Relaxed structures: TiTe2

Sheets with different numbers of (0001) layers were taken from layered TiTe2, stacked as in the bulk. Each sheet stands free in vacuum, and its atoms and in-plane lattice relaxed.

TiTe2 (R-3m), relaxed in rVV10:
{"group": "R-3m", "cell": {"a": 3.805, "c": 20.665}, "sites": [["Te", "6c", 0, 0, 0.2492], ["Ti", "3a", 0, 0, 0]]}

A sheet of TiTe2 (R-3m), 1 layer, relaxed in r2SCAN+D3(BJ):
3
Lattice="3.7621 0 0 -1.881 3.2581 0 0 0 16.4813" pbc="T T F"
Te 0 2.172 6.526
Ti 0 0 8.241
Te 1.881 1.086 9.956

A sheet of TiTe2 (R-3m), 1 layer, relaxed in rVV10:
3
Lattice="3.7946 0 0 -1.8973 3.2862 0 0 0 16.4813" pbc="T T F"
Te 0 2.191 6.495
Ti 0 0 8.241
Te 1.897 1.095 9.987

A sheet of TiTe2 (R-3m), 2 layers, relaxed in r2SCAN+D3(BJ):
6
Lattice="3.758 -0.0001 0 -1.8791 3.2545 0 0 0 23.3723" pbc="T T F"
Te 0 2.17 6.526
Ti 0 0 8.246
Te 1.879 1.085 9.956
Te 0 0 13.416
Ti 1.879 1.085 15.127
Te 0 2.169 16.846

A sheet of TiTe2 (R-3m), 2 layers, relaxed in rVV10:
6
Lattice="3.7966 0 0 -1.8983 3.2879 0 0 0 23.3723" pbc="T T F"
Te 0.001 2.191 6.475
Ti -1.897 3.287 8.223
Te 1.9 1.095 9.965
Te 3.795 0.001 13.408
Ti 1.897 1.097 15.149
Te -0.001 2.193 16.898

A sheet of TiTe2 (R-3m), 4 layers, relaxed in r2SCAN+D3(BJ):
12
Lattice="3.756 0 0 -1.878 3.2528 0 0 0 37.1545" pbc="T T F"
Te 0.002 2.167 6.527
Ti -1.876 3.251 8.248
Te 1.88 1.083 9.958
Te -1.877 3.252 13.421
Ti 1.879 1.084 15.135
Te 0.001 2.168 16.848
Te 1.877 1.085 20.307
Ti -0.001 2.169 22.019
Te 3.755 0.001 23.733
Te -0.002 2.17 27.196
Ti 3.754 0.001 28.906
Te 1.876 1.086 30.627

A sheet of TiTe2 (R-3m), 4 layers, relaxed in rVV10:
12
Lattice="3.7983 0 0 -1.8992 3.2894 0 0 0 37.1545" pbc="T T F"
Te 0.003 2.191 6.448
Ti -1.896 3.288 8.197
Te 1.902 1.095 9.937
Te -1.898 3.289 13.374
Ti 1.9 1.096 15.118
Te 0.001 2.192 16.861
Te 1.898 1.097 20.294
Ti -0.001 2.194 22.036
Te 3.797 0.001 23.781
Te -0.003 2.195 27.217
Ti 3.795 0.002 28.957
Te 1.896 1.098 30.707
